Relaxed structures: CaMgS2

Biaxial strain was applied to CaMgS2 in the (001) plane. Positive strain is tensile. The atoms and the rest of the lattice relaxed, so that the only stress is the imposed one.

CaMgS2 (P4/mmm), relaxed in HSE06 (VASP):
{"group": "P4/mmm", "cell": {"a": 3.873, "c": 5.475}, "sites": [["Ca", "1a", 0, 0, 0], ["Mg", "1d", 0.5, 0.5, 0.5], ["S", "1b", 0, 0, 0.5], ["S", "1c", 0.5, 0.5, 0]]}

CaMgS2 (P4/mmm), relaxed in LDA (GPAW):
{"group": "P4/mmm", "cell": {"a": 3.806, "c": 5.385}, "sites": [["Ca", "1a", 0, 0, 0], ["Mg", "1d", 0.5, 0.5, 0.5], ["S", "1b", 0, 0, 0.5], ["S", "1c", 0.5, 0.5, 0]]}

CaMgS2 (P4/mmm), relaxed in r2SCAN+D4 (VASP):
{"group": "P4/mmm", "cell": {"a": 3.864, "c": 5.46}, "sites": [["Ca", "1a", 0, 0, 0], ["Mg", "1d", 0.5, 0.5, 0.5], ["S", "1b", 0, 0, 0.5], ["S", "1c", 0.5, 0.5, 0]]}

CaMgS2 (P4/mmm), +1.2% biaxial strain in the (001) plane, relaxed in HSE06 (VASP):
{"group": "P4/mmm", "cell": {"a": 3.92, "c": 5.446}, "sites": [["Ca", "1a", 0, 0, 0], ["Mg", "1d", 0.5, 0.5, 0.5], ["S", "1b", 0, 0, 0.5], ["S", "1c", 0.5, 0.5, 0]]}

CaMgS2 (P4/mmm), +1.2% biaxial strain in the (001) plane, relaxed in PBEsol (Quantum ESPRESSO):
{"group": "P4/mmm", "cell": {"a": 3.889, "c": 5.411}, "sites": [["Ca", "1a", 0, 0, 0], ["Mg", "1d", 0.5, 0.5, 0.5], ["S", "1b", 0, 0, 0.5], ["S", "1c", 0.5, 0.5, 0]]}

CaMgS2 (P4/mmm), +1.2% biaxial strain in the (001) plane, relaxed in r2SCAN (VASP):
{"group": "P4/mmm", "cell": {"a": 3.923, "c": 5.453}, "sites": [["Ca", "1a", 0, 0, 0], ["Mg", "1d", 0.5, 0.5, 0.5], ["S", "1b", 0, 0, 0.5], ["S", "1c", 0.5, 0.5, 0]]}

CaMgS2 (P4/mmm), +1.2% biaxial strain in the (001) plane, relaxed in LDA (GPAW):
{"group": "P4/mmm", "cell": {"a": 3.852, "c": 5.359}, "sites": [["Ca", "1a", 0, 0, 0], ["Mg", "1d", 0.5, 0.5, 0.5], ["S", "1b", 0, 0, 0.5], ["S", "1c", 0.5, 0.5, 0]]}

CaMgS2 (P4/mmm), +1.2% biaxial strain in the (001) plane, relaxed in r2SCAN+D4 (VASP):
{"group": "P4/mmm", "cell": {"a": 3.91, "c": 5.433}, "sites": [["Ca", "1a", 0, 0, 0], ["Mg", "1d", 0.5, 0.5, 0.5], ["S", "1b", 0, 0, 0.5], ["S", "1c", 0.5, 0.5, 0]]}

CaMgS2 (P4/mmm), +2.4% biaxial strain in the (001) plane, relaxed in HSE06 (VASP):
{"group": "P4/mmm", "cell": {"a": 3.966, "c": 5.42}, "sites": [["Ca", "1a", 0, 0, 0], ["Mg", "1d", 0.5, 0.5, 0.5], ["S", "1b", 0, 0, 0.5], ["S", "1c", 0.5, 0.5, 0]]}

CaMgS2 (P4/mmm), +2.4% biaxial strain in the (001) plane, relaxed in PBEsol (Quantum ESPRESSO):
{"group": "P4/mmm", "cell": {"a": 3.935, "c": 5.385}, "sites": [["Ca", "1a", 0, 0, 0], ["Mg", "1d", 0.5, 0.5, 0.5], ["S", "1b", 0, 0, 0.5], ["S", "1c", 0.5, 0.5, 0]]}

CaMgS2 (P4/mmm), +2.4% biaxial strain in the (001) plane, relaxed in r2SCAN (VASP):
{"group": "P4/mmm", "cell": {"a": 3.97, "c": 5.427}, "sites": [["Ca", "1a", 0, 0, 0], ["Mg", "1d", 0.5, 0.5, 0.5], ["S", "1b", 0, 0, 0.5], ["S", "1c", 0.5, 0.5, 0]]}

CaMgS2 (P4/mmm), +2.4% biaxial strain in the (001) plane, relaxed in LDA (GPAW):
{"group": "P4/mmm", "cell": {"a": 3.897, "c": 5.335}, "sites": [["Ca", "1a", 0, 0, 0], ["Mg", "1d", 0.5, 0.5, 0.5], ["S", "1b", 0, 0, 0.5], ["S", "1c", 0.5, 0.5, 0]]}

CaMgS2 (P4/mmm), +2.4% biaxial strain in the (001) plane, relaxed in r2SCAN+D4 (VASP):
{"group": "P4/mmm", "cell": {"a": 3.956, "c": 5.407}, "sites": [["Ca", "1a", 0, 0, 0], ["Mg", "1d", 0.5, 0.5, 0.5], ["S", "1b", 0, 0, 0.5], ["S", "1c", 0.5, 0.5, 0]]}

CaMgS2 (P4/mmm), +3.6% biaxial strain in the (001) plane, relaxed in HSE06 (VASP):
{"group": "P4/mmm", "cell": {"a": 4.013, "c": 5.393}, "sites": [["Ca", "1a", 0, 0, 0], ["Mg", "1d", 0.5, 0.5, 0.5], ["S", "1b", 0, 0, 0.5], ["S", "1c", 0.5, 0.5, 0]]}

CaMgS2 (P4/mmm), +3.6% biaxial strain in the (001) plane, relaxed in PBEsol (Quantum ESPRESSO):
{"group": "P4/mmm", "cell": {"a": 3.982, "c": 5.361}, "sites": [["Ca", "1a", 0, 0, 0], ["Mg", "1d", 0.5, 0.5, 0.5], ["S", "1b", 0, 0, 0.5], ["S", "1c", 0.5, 0.5, 0]]}

CaMgS2 (P4/mmm), +3.6% biaxial strain in the (001) plane, relaxed in r2SCAN (VASP):
{"group": "P4/mmm", "cell": {"a": 4.017, "c": 5.401}, "sites": [["Ca", "1a", 0, 0, 0], ["Mg", "1d", 0.5, 0.5, 0.5], ["S", "1b", 0, 0, 0.5], ["S", "1c", 0.5, 0.5, 0]]}

CaMgS2 (P4/mmm), +3.6% biaxial strain in the (001) plane, relaxed in LDA (GPAW):
{"group": "P4/mmm", "cell": {"a": 3.943, "c": 5.312}, "sites": [["Ca", "1a", 0, 0, 0], ["Mg", "1d", 0.5, 0.5, 0.5], ["S", "1b", 0, 0, 0.5], ["S", "1c", 0.5, 0.5, 0]]}

CaMgS2 (P4/mmm), +3.6% biaxial strain in the (001) plane, relaxed in r2SCAN+D4 (VASP):
{"group": "P4/mmm", "cell": {"a": 4.003, "c": 5.383}, "sites": [["Ca", "1a", 0, 0, 0], ["Mg", "1d", 0.5, 0.5, 0.5], ["S", "1b", 0, 0, 0.5], ["S", "1c", 0.5, 0.5, 0]]}

CaMgS2 (P4/mmm), +3.6% biaxial strain in the (001) plane, other dimensions held, relaxed in HSE06 (VASP):
{"group": "P4/mmm", "cell": {"a": 4.013, "c": 5.475}, "sites": [["Ca", "1a", 0, 0, 0], ["Mg", "1d", 0.5, 0.5, 0.5], ["S", "1b", 0, 0, 0.5], ["S", "1c", 0.5, 0.5, 0]]}

CaMgS2 (P4/mmm), +3.6% biaxial strain in the (001) plane, other dimensions held, relaxed in PBEsol (Quantum ESPRESSO):
{"group": "P4/mmm", "cell": {"a": 3.982, "c": 5.438}, "sites": [["Ca", "1a", 0, 0, 0], ["Mg", "1d", 0.5, 0.5, 0.5], ["S", "1b", 0, 0, 0.5], ["S", "1c", 0.5, 0.5, 0]]}

CaMgS2 (P4/mmm), +3.6% biaxial strain in the (001) plane, other dimensions held, relaxed in r2SCAN (VASP):
{"group": "P4/mmm", "cell": {"a": 4.017, "c": 5.482}, "sites": [["Ca", "1a", 0, 0, 0], ["Mg", "1d", 0.5, 0.5, 0.5], ["S", "1b", 0, 0, 0.5], ["S", "1c", 0.5, 0.5, 0]]}

CaMgS2 (P4/mmm), +3.6% biaxial strain in the (001) plane, other dimensions held, relaxed in LDA (GPAW):
{"group": "P4/mmm", "cell": {"a": 3.943, "c": 5.385}, "sites": [["Ca", "1a", 0, 0, 0], ["Mg", "1d", 0.5, 0.5, 0.5], ["S", "1b", 0, 0, 0.5], ["S", "1c", 0.5, 0.5, 0]]}

CaMgS2 (P4/mmm), +3.6% biaxial strain in the (001) plane, other dimensions held, relaxed in r2SCAN+D4 (VASP):
{"group": "P4/mmm", "cell": {"a": 4.003, "c": 5.46}, "sites": [["Ca", "1a", 0, 0, 0], ["Mg", "1d", 0.5, 0.5, 0.5], ["S", "1b", 0, 0, 0.5], ["S", "1c", 0.5, 0.5, 0]]}
